Computed properties of YNiSb (P63/mmc)

This crystal was modelled from YPdAs (P63mc) by replacing Pd by Ni, then replacing As by Sb.

Our DFT code relaxed the cell in r2SCAN, with our DFT code's soft PAW datasets, plane waves to 500 eV, Gaussian smearing of 0.1 eV. A copy was also relaxed with the hybrid HSE06 (our DFT code) and PBEsol (our DFT code).

Computing times, on virtual CPUs of a shared AMD EPYC server
Method | k-points | One run
r2SCAN (our DFT code) | 10×10×5 | 31 s on 1 CPU
PBEsol (our DFT code) | 10×10×5 | 23 s on 1 CPU
TPSS (VASP) | 10×10×5 | not given
mBEEF (VASP) | 10×10×5 | not given
HSE06 (our DFT code) | 8×8×4 | 50 s on 4 CPUs
PBEsol+DMFT (w2dynamics) | 12×12×6 | not given
One run is the wall time to compute the 6-atom cell from scratch, at fixed geometry with those k-points, plus any analysis of its bands, orbitals and charges, which differs between methods. DMFT's k-points and times are for primitive cells, which can have fewer atoms, and one run covers its bands and all the iterations of its loop.

A machine-learned potential finds that this structure, once disturbed, distorts and gains at least 29 meV per atom. The properties listed below are for a state with no moment on Ni. HSE06 tends to make a metal's bands too wide and its moments too large, so a GGA is often nearer to measurement. The density of states is a broadened average over interpolated bands, and can be 20% or more from the value at the Fermi level itself. A review of the runs doubts the density of states, as the k-mesh, or the interpolation on it, may be too coarse. A review of the runs doubts the density of states from HSE06 (our DFT code), as the average over energy may be far from the value at the Fermi level itself, and can even change the other way.

Property | Method and value
Formation energy (eV/atom) | r2SCAN gives −0.911, HSE06 gives −1.004, PBEsol gives −0.860
Volume per atom (Å³) | r2SCAN gives 21.07, HSE06 gives 20.82, PBEsol gives 20.37
Bulk modulus (GPa) | HSE06 gives 97, PBEsol gives 99
Density of states at E_F (states/eV per atom) | r2SCAN gives 0.40, HSE06 gives 0.32, PBEsol gives 0.41
Shear modulus (GPa) | HSE06 gives 44, PBEsol gives 42
Debye temperature from elasticity (K) | HSE06 gives 299, PBEsol gives 292

It has no band gap in r2SCAN. It has none in HSE06 either. Dynamical mean-field theory (PBEsol+DMFT in w2dynamics; U = 8.5 eV and J = 0.93 eV on Ni d; a static U of 2 eV on Sb p) describes the paramagnet at 600 K. Such results depend on U and J, and some true Mott insulators stay metals. The paramagnet is a Fermi liquid. It has a mass enhancement of 1.1 and no large unscreened d moment.

At 0 K, r2SCAN finds it unstable, with imaginary vibration at the zone centre (down to 67i cm⁻¹).

data_YNiSb
_symmetry_space_group_name_H-M 'P63/mmc'
_symmetry_Int_Tables_number 194
_cell_length_a 4.29
_cell_length_b 4.29
_cell_length_c 7.931
_cell_angle_alpha 90
_cell_angle_beta 90
_cell_angle_gamma 120
loop_
_atom_site_label
_atom_site_fract_x
_atom_site_fract_y
_atom_site_fract_z
Sb1 0.3333 0.6667 0.25
Y1 0 0 0
Ni1 0.6667 0.3333 0.25